Relaxed structures: In2S3

Films of In2S3 with (10-11) faces were cut to different thicknesses. Each has the bulk's composition, and bare surfaces. The in-plane lattice was held at the bulk's, and all atoms relaxed.

The (10-11) surface of In2S3 (R-3c), 8.2 Å film, relaxed in PBE (GPAW):
15
Lattice="7.0817 -0.001 0 -3.1234 5.8732 0 0 0 20.711" pbc="T T F"
S 0.24 1.421 7.36
S 3.92 3.377 7.36
S 0.518 5.335 7.36
In 2.602 1.537 8.509
In -0.8 3.495 8.509
In 2.88 5.453 8.509
S 4.469 0.979 10.355
S 1.066 2.936 10.356
S -2.335 4.895 10.356
In 1.369 0.882 12.202
In 5.049 2.839 12.202
In 1.647 4.797 12.202
S 6.188 0.817 13.351
S 2.787 2.775 13.351
S -0.615 4.733 13.351

The (10-11) surface of In2S3 (R-3c), 11.0 Å film, relaxed in PBE (GPAW):
20
Lattice="7.0817 -0.001 0 -3.1234 5.8732 0 0 0 23.4567" pbc="T T F"
S -0.333 5.08 6.437
S 3.051 3.575 7.218
In 2.237 1.224 7.696
In -1.518 3.471 7.846
S -0.268 1.314 8.163
In 2.428 4.985 9.327
S 3.825 0.985 9.717
S -2.128 4.531 10.146
S 1.449 3.403 11.177
In 1.85 0.919 11.352
In -1.014 3.293 12.105
S 6.468 0.808 12.279
S -0.16 5.554 13.311
S 4.092 3.226 13.74
In 2.366 5.099 14.129
S 1.104 2.898 15.293
In 2.354 0.74 15.61
In -1.401 2.988 15.761
S 4.867 0.636 16.239
S -1.954 5.005 17.02
